AgCuIn2 (Amm2)

AgCuIn2 was built from AgZnIn2 (Amm2) by replacing Zn by Cu.

How was it computed?
Structure relaxed by r2SCAN in our DFT code. Relaxed separately: PBEsol (our DFT code).

Computing times, on virtual CPUs of a shared AMD EPYC server
Method | k-points | One run
r2SCAN (our DFT code) | 8×10×10 | 83 s on 1 CPU
PBEsol (our DFT code) | 8×10×10 | 50 s on 1 CPU
mBEEF (VASP) | 8×10×10 | not given
r2SCAN+SOC (our DFT code) | 8×10×10 | 2.4 min on 1 CPU
HSE06 (our DFT code) | 7×8×8 | 75 s on 4 CPUs
HSEsol (our DFT code) | 7×8×8 | 76 s on 4 CPUs
One run is the wall time to compute the 4-atom cell from scratch, at fixed geometry with those k-points, plus any analysis of its bands, orbitals and charges, which differs between methods.

The plasma energy is the unscreened one, from the bands' slopes on the Fermi surface, which was sampled on a fine grid of its own, and not on the k-mesh. It is not the plasmon's energy, which is shifted by transitions between bands. Among metals that have been measured, Drude fits to optical data mostly come within 10% of such values for simple and noble metals. They are up to about 40% lower for transition metals and their compounds, and lower still for strongly correlated ones. The mean over directions is a root mean square. The product ρλ of resistivity and mean free path follows from the Fermi surface alone, which was sampled on a fine grid of its own, and not on the k-mesh. It assumes one mean free path λ for all electrons, and gives neither ρ nor λ by itself. The smaller it is, the less resistivity a thin film's or wire's surfaces add. As a guide to real films it is rough: among metals that have been measured, fits to resistivity against thickness match it for some, and are larger for most, at times tenfold. The mean over directions is a harmonic one.

Where are the atoms?
Orthorhombic, Amm2 (No. 38), with a = 4.341 Å, b = 3.410 Å, c = 10.390 Å
Cu 2b (1/2, 0, 0.1535)
Ag 2a (0, 0, 0.0012)
In 2a (0, 0, 0.7267), 2b (1/2, 0, 0.4152)

What does the calculation predict?
Property | Method and value
Formation energy (eV/atom) | r2SCAN gives 0.034, PBEsol gives 0.026
Volume per atom (Å³) | r2SCAN gives 19.22, PBEsol gives 18.74
Drude plasma energy (mean over directions), in eV | r2SCAN gives 7.90, PBEsol gives 7.92
Resistivity times mean free path, ρλ (mean over directions), in 10⁻¹⁶ Ω m² | r2SCAN gives 10.15, PBEsol gives 9.77

It has no band gap in r2SCAN, and the states at the Fermi level are mainly In p and In s. It has none in HSE06 or HSEsol either.

What is known of its stability?
At 0 K, PBEsol finds no imaginary vibration at the zone centre, though the machine-learned potential PET-OMat-S finds it unstable, with imaginary vibration in a supercell of 64 atoms (down to 36i cm⁻¹). In r2SCAN it is unstable against its elements.